Relaxed structures: Ba3GeO5

In Ba3GeO5, one Ba atom in 12 was replaced by Na, Ca or Cs. All runs used one cell of 36 atoms, in which the atoms and the lattice relaxed.

Ba3GeO5 (P-43m), relaxed in r2SCAN+D3(BJ):
{"group": "P-43m", "cell": {"a": 5.551}, "sites": [["Ba", "3c", 0, 0.5, 0.5], ["Ge", "1a", 0, 0, 0], ["O", "1b", 0.5, 0.5, 0.5], ["O", "4e", 0.1831, 0.1831, 0.8169]]}

Na substituting for Ba in Ba3GeO5 (P-43m), 1 in 12, spin-polarized, relaxed in r2SCAN:
{"group": "I-42m", "cell": {"a": 11.104, "c": 10.898}, "sites": [["Ba", "2a", 0, 0, 0], ["Ba", "4c", 0, 0.5, 0], ["Ba", "16j", 0.0011, 0.2441, 0.2659], ["Ge", "8i", 0.2467, 0.2467, 0.9974], ["Na", "2b", 0, 0, 0.5], ["O", "4d", 0, 0.5, 0.25], ["O", "4e", 0, 0, 0.2488], ["O", "8i", 0.1533, 0.1533, 0.5702], ["O", "8i", 0.1618, 0.1618, 0.1035], ["O", "16j", 0.147, 0.3311, 0.9049]]}

Na substituting for Ba in Ba3GeO5 (P-43m), 1 in 12, spin-polarized, relaxed in PBEsol:
{"group": "I-42m", "cell": {"a": 11.007, "c": 10.89}, "sites": [["Ba", "2a", 0, 0, 0], ["Ba", "4c", 0, 0.5, 0], ["Ba", "16j", 0.0008, 0.2445, 0.2621], ["Ge", "8i", 0.2479, 0.2479, 0.9983], ["Na", "2b", 0, 0, 0.5], ["O", "4d", 0, 0.5, 0.25], ["O", "4e", 0, 0, 0.2472], ["O", "8i", 0.1535, 0.1535, 0.5783], ["O", "8i", 0.1592, 0.1592, 0.1006], ["O", "16j", 0.1491, 0.3353, 0.9044]]}

Na substituting for Ba in Ba3GeO5 (P-43m), 1 in 12, spin-polarized, relaxed in r2SCAN+D3(BJ):
{"group": "I-42m", "cell": {"a": 11.06, "c": 10.816}, "sites": [["Ba", "2a", 0, 0, 0], ["Ba", "4c", 0, 0.5, 0], ["Ba", "16j", 0.0014, 0.2438, 0.269], ["Ge", "8i", 0.2457, 0.2457, 0.9967], ["Na", "2b", 0, 0, 0.5], ["O", "4d", 0, 0.5, 0.25], ["O", "4e", 0, 0, 0.2502], ["O", "8i", 0.1522, 0.1522, 0.5647], ["O", "8i", 0.1626, 0.1626, 0.1066], ["O", "16j", 0.1442, 0.3289, 0.9043]]}

Ca substituting for Ba in Ba3GeO5 (P-43m), 1 in 12, relaxed in r2SCAN:
{"group": "I-42m", "cell": {"a": 11.084, "c": 10.878}, "sites": [["Ba", "2a", 0, 0, 0], ["Ba", "4c", 0, 0.5, 0], ["Ba", "16j", 0.0015, 0.2484, 0.2669], ["Ca", "2b", 0, 0, 0.5], ["Ge", "8i", 0.2476, 0.2476, 0.9959], ["O", "4d", 0, 0.5, 0.25], ["O", "4e", 0, 0, 0.2626], ["O", "8i", 0.1475, 0.1475, 0.5563], ["O", "8i", 0.167, 0.167, 0.1091], ["O", "16j", 0.1444, 0.3286, 0.9055]]}

Ca substituting for Ba in Ba3GeO5 (P-43m), 1 in 12, relaxed in PBEsol:
{"group": "I-42m", "cell": {"a": 11.005, "c": 10.824}, "sites": [["Ba", "2a", 0, 0, 0], ["Ba", "4c", 0, 0.5, 0], ["Ba", "16j", 0.0011, 0.2483, 0.264], ["Ca", "2b", 0, 0, 0.5], ["Ge", "8i", 0.2484, 0.2484, 0.9963], ["O", "4d", 0, 0.5, 0.25], ["O", "4e", 0, 0, 0.2619], ["O", "8i", 0.1472, 0.1472, 0.5631], ["O", "8i", 0.1638, 0.1638, 0.106], ["O", "16j", 0.1461, 0.3324, 0.9044]]}

Ca substituting for Ba in Ba3GeO5 (P-43m), 1 in 12, relaxed in r2SCAN+D3(BJ):
{"group": "I-42m", "cell": {"a": 11.045, "c": 10.821}, "sites": [["Ba", "2a", 0, 0, 0], ["Ba", "4c", 0, 0.5, 0], ["Ba", "16j", 0.0017, 0.2483, 0.2687], ["Ca", "2b", 0, 0, 0.5], ["Ge", "8i", 0.2468, 0.2468, 0.9957], ["O", "4d", 0, 0.5, 0.25], ["O", "4e", 0, 0, 0.263], ["O", "8i", 0.1472, 0.1472, 0.5536], ["O", "8i", 0.1674, 0.1674, 0.1112], ["O", "16j", 0.1426, 0.3272, 0.9053]]}

Cs substituting for Ba in Ba3GeO5 (P-43m), 1 in 12, spin-polarized, relaxed in r2SCAN:
{"group": "I-42m", "cell": {"a": 11.27, "c": 10.99}, "sites": [["Ba", "2a", 0, 0, 0], ["Ba", "4c", 0, 0.5, 0], ["Ba", "16j", 0.0006, 0.2537, 0.2453], ["Cs", "2b", 0, 0, 0.5], ["Ge", "8i", 0.2495, 0.2495, 0.5061], ["O", "4d", 0, 0.5, 0.25], ["O", "4e", 0, 0, 0.2302], ["O", "8i", 0.1542, 0.1542, 0.085], ["O", "8i", 0.1698, 0.1698, 0.617], ["O", "16j", 0.1529, 0.335, 0.4143]]}

Cs substituting for Ba in Ba3GeO5 (P-43m), 1 in 12, spin-polarized, relaxed in PBEsol:
{"group": "I-42m", "cell": {"a": 11.191, "c": 10.881}, "sites": [["Ba", "2a", 0, 0, 0], ["Ba", "4c", 0, 0.5, 0], ["Ba", "16j", 0.0005, 0.2514, 0.2462], ["Cs", "2b", 0, 0, 0.5], ["Ge", "8i", 0.25, 0.25, 0.005], ["O", "4d", 0, 0.5, 0.25], ["O", "4e", 0, 0, 0.2325], ["O", "8i", 0.1533, 0.1533, 0.0868], ["O", "8i", 0.1683, 0.1683, 0.6156], ["O", "16j", 0.1529, 0.3376, 0.412]]}

Cs substituting for Ba in Ba3GeO5 (P-43m), 1 in 12, spin-polarized, relaxed in r2SCAN+D3(BJ):
{"group": "I-42m", "cell": {"a": 11.232, "c": 10.948}, "sites": [["Ba", "2a", 0, 0, 0], ["Ba", "4c", 0, 0.5, 0], ["Ba", "16j", 0.0007, 0.2536, 0.2449], ["Cs", "2b", 0, 0, 0.5], ["Ge", "8i", 0.2493, 0.2493, 0.506], ["O", "4d", 0, 0.5, 0.25], ["O", "4e", 0, 0, 0.2306], ["O", "8i", 0.154, 0.154, 0.0847], ["O", "8i", 0.1697, 0.1697, 0.6173], ["O", "16j", 0.1525, 0.335, 0.414]]}
